Relaxed structures: RuCu2Al6

Hydrostatic pressure was applied to RuCu2Al6. The atoms and the lattice relaxed at each pressure.

RuCu2Al6 (I4/mmm), unstable to distortion according to a learned potential, relaxed in r2SCAN (VASP):
{"group": "I4/mmm", "cell": {"a": 4.064, "c": 17.567}, "sites": [["Al", "4d", 0, 0.5, 0.25], ["Al", "8g", 0, 0.5, 0.0836], ["Cu", "4e", 0, 0, 0.1698], ["Ru", "2b", 0, 0, 0.5]]}

RuCu2Al6 (I4/mmm), unstable to distortion according to a learned potential, relaxed in LDA (VASP):
{"group": "I4/mmm", "cell": {"a": 4.031, "c": 17.407}, "sites": [["Al", "4d", 0, 0.5, 0.25], ["Al", "8g", 0, 0.5, 0.0838], ["Cu", "4e", 0, 0, 0.1698], ["Ru", "2b", 0, 0, 0.5]]}

RuCu2Al6 (I4/mmm), unstable to distortion according to a learned potential, relaxed in vdW-DF-cx (SIESTA):
{"group": "I4/mmm", "cell": {"a": 4.1, "c": 17.726}, "sites": [["Al", "4d", 0, 0.5, 0.25], ["Al", "8g", 0, 0.5, 0.0836], ["Cu", "4e", 0, 0, 0.1695], ["Ru", "2b", 0, 0, 0.5]]}

RuCu2Al6 (I4/mmm), at 1.5 GPa, relaxed in r2SCAN (VASP):
{"group": "I4/mmm", "cell": {"a": 4.045, "c": 17.495}, "sites": [["Al", "4d", 0, 0.5, 0.25], ["Al", "8g", 0, 0.5, 0.0839], ["Cu", "4e", 0, 0, 0.1698], ["Ru", "2b", 0, 0, 0.5]]}

RuCu2Al6 (I4/mmm), at 1.5 GPa, relaxed in LDA (VASP):
{"group": "I4/mmm", "cell": {"a": 4.013, "c": 17.334}, "sites": [["Al", "4d", 0, 0.5, 0.25], ["Al", "8g", 0, 0.5, 0.084], ["Cu", "4e", 0, 0, 0.1698], ["Ru", "2b", 0, 0, 0.5]]}

RuCu2Al6 (I4/mmm), at 1.5 GPa, relaxed in vdW-DF-cx (SIESTA):
{"group": "I4/mmm", "cell": {"a": 4.08, "c": 17.649}, "sites": [["Al", "4d", 0, 0.5, 0.25], ["Al", "8g", 0, 0.5, 0.0838], ["Cu", "4e", 0, 0, 0.1695], ["Ru", "2b", 0, 0, 0.5]]}

RuCu2Al6 (I4/mmm), at 3 GPa, relaxed in r2SCAN (VASP):
{"group": "I4/mmm", "cell": {"a": 4.028, "c": 17.425}, "sites": [["Al", "4d", 0, 0.5, 0.25], ["Al", "8g", 0, 0.5, 0.0841], ["Cu", "4e", 0, 0, 0.1697], ["Ru", "2b", 0, 0, 0.5]]}

RuCu2Al6 (I4/mmm), at 3 GPa, relaxed in vdW-DF-cx (SIESTA):
{"group": "I4/mmm", "cell": {"a": 4.062, "c": 17.574}, "sites": [["Al", "4d", 0, 0.5, 0.25], ["Al", "8g", 0, 0.5, 0.084], ["Cu", "4e", 0, 0, 0.1695], ["Ru", "2b", 0, 0, 0.5]]}

RuCu2Al6 (I4/mmm), at 4.5 GPa, relaxed in r2SCAN (VASP):
{"group": "I4/mmm", "cell": {"a": 4.012, "c": 17.36}, "sites": [["Al", "4d", 0, 0.5, 0.25], ["Al", "8g", 0, 0.5, 0.0843], ["Cu", "4e", 0, 0, 0.1697], ["Ru", "2b", 0, 0, 0.5]]}

RuCu2Al6 (I4/mmm), at 4.5 GPa, relaxed in LDA (VASP):
{"group": "I4/mmm", "cell": {"a": 3.981, "c": 17.207}, "sites": [["Al", "4d", 0, 0.5, 0.25], ["Al", "8g", 0, 0.5, 0.0845], ["Cu", "4e", 0, 0, 0.1698], ["Ru", "2b", 0, 0, 0.5]]}

RuCu2Al6 (I4/mmm), at 4.5 GPa, relaxed in vdW-DF-cx (SIESTA):
{"group": "I4/mmm", "cell": {"a": 4.043, "c": 17.502}, "sites": [["Al", "4d", 0, 0.5, 0.25], ["Al", "8g", 0, 0.5, 0.0843], ["Cu", "4e", 0, 0, 0.1695], ["Ru", "2b", 0, 0, 0.5]]}
